Relaxed structures: RhIr3O8

Shear strain was applied to RhIr3O8 between [001] and [010]. The strain is the decrease of the right angle between them, in hundredths of a radian. Indices refer to the conventional cell of the ordered crystal (Cmmm). On the tetragonal axes of the simpler crystal in which Rh and Ir aren't told apart, [001] is of the type <001> and [010] is of the type <110>. Only the atoms relaxed in the strained cells.

RhIr3O8 (Cmmm), +1.12% shear strain between [001] and [010], relaxed in PBEsol (VASP):
{"group": "C2/m", "cell": {"a": 6.35, "b": 6.326, "c": 6.287, "beta": 90.64}, "sites": [["Ir", "2b", 0, 0.5, 0], ["Ir", "4i", 0.0001, 0, 0.251], ["O", "4i", 0.1907, 0, 0.5015], ["O", "4i", 0.1917, 0, 0.0014], ["O", "8j", 0.0001, 0.3077, 0.2498], ["Rh", "2d", 0, 0.5, 0.5]]}

RhIr3O8 (Cmmm), +2.25% shear strain between [001] and [010], relaxed in PBEsol (VASP):
{"group": "C2/m", "cell": {"a": 6.351, "b": 6.326, "c": 6.287, "beta": 91.29}, "sites": [["Ir", "2b", 0, 0.5, 0], ["Ir", "4i", 0.0001, 0, 0.251], ["O", "4i", 0.1907, 0, 0.5031], ["O", "4i", 0.1917, 0, 0.0029], ["O", "8j", 0.0001, 0.3076, 0.2498], ["Rh", "2d", 0, 0.5, 0.5]]}

RhIr3O8 (Cmmm), +3.38% shear strain between [001] and [010], relaxed in PBEsol (VASP):
{"group": "C2/m", "cell": {"a": 6.351, "b": 6.326, "c": 6.288, "beta": 91.94}, "sites": [["Ir", "2b", 0, 0.5, 0], ["Ir", "4i", 0.0002, 0, 0.2511], ["O", "4i", 0.1907, 0, 0.5046], ["O", "4i", 0.1917, 0, 0.0043], ["O", "8j", 0.0002, 0.3076, 0.2498], ["Rh", "2d", 0, 0.5, 0.5]]}
